Trigonal WMoO4 from first principles

This crystal was built from WMoS4 (R3m; itself made from MoS2 by substitution) by replacing S by O.

Structure relaxed by r2SCAN+rVV10 in our DFT code. Also run on that structure: G0W0@HSE06 (VASP) and TASK (VASP). Relaxed separately: rVV10 (our DFT code).

Computing times, on virtual CPUs of a shared AMD EPYC server
Method | k-points | One run
r2SCAN+rVV10 (our DFT code) | 11×11×11 | 52 s on 1 CPU
r2SCAN+rVV10 (VASP) | 11×11×11 | not given
rVV10 (our DFT code) | 11×11×11 | 39 s on 1 CPU
r2SCAN (VASP) | 11×11×11 | not given
TASK (VASP) | 11×11×11 | not given
HSE06 (our DFT code) | 6×6×6 | 29 s on 2 CPUs
DD-RSH-CAM (our DFT code) | 6×6×6 | 50 s on 2 CPUs
G0W0@HSE06 (VASP) | 6×6×6 | not given
evGW0@r2SCAN (VASP) | 6×6×6 | not given
One run is the wall time to compute the 6-atom cell from scratch, at fixed geometry with those k-points, plus any analysis of its bands, orbitals and charges, which differs between methods. One run of DD-RSH-CAM (our DFT code) leaves out the run for its permittivity.

The G0W0@HSE06 gap is rough, as its basis and k-mesh aren't fully converged. Spin-orbit coupling is left out of the properties listed below, though the crystal holds W. TASK is a meta-GGA for band gaps, whose exchange depends strongly on the kinetic energy density, with LDA correlation.

The crystal is trigonal, R3m (No. 160, hexagonal axes), with a = 2.807 Å, c = 29.607 Å. Its sites are O 3a (0, 0, 0.7076), 3a (0, 0, 0.6255), 3a (0, 0, 0.2080), 3a (0, 0, 0.1251); Mo 3a (0, 0, 0.9999); W 3a (0, 0, 0.4999). Mo has 6 O at 2.03 Å; W has 6 O at 2.03 Å.

Property | Method and value
Band gap (eV) | r2SCAN+rVV10 gives 0.48, G0W0@HSE06 gives 1.16, rVV10 gives 0.31, TASK gives 0.58
Formation energy (eV/atom) | r2SCAN+rVV10 gives −2.083, rVV10 gives −2.014
Volume per atom (Å³) | r2SCAN+rVV10 gives 11.22, rVV10 gives 11.62
Bulk modulus (GPa) | rVV10 gives 108
Harmonic-mean electron mass (m_e) | r2SCAN+rVV10 gives 0.628, rVV10 gives 0.675, TASK gives 0.623
Harmonic-mean hole mass (m_e) | r2SCAN+rVV10 gives 0.49, rVV10 gives 0.48, TASK gives 0.49
Shear modulus (GPa) | rVV10 gives 60

In r2SCAN+rVV10 the gap is indirect; the valence edge is mainly O p and W d; the conduction edge is mainly Mo d. The self-consistent evGW0@r2SCAN in the program VASP gives a band gap of 1.07 eV.

At 0 K, r2SCAN+rVV10 finds no imaginary vibration at the zone centre.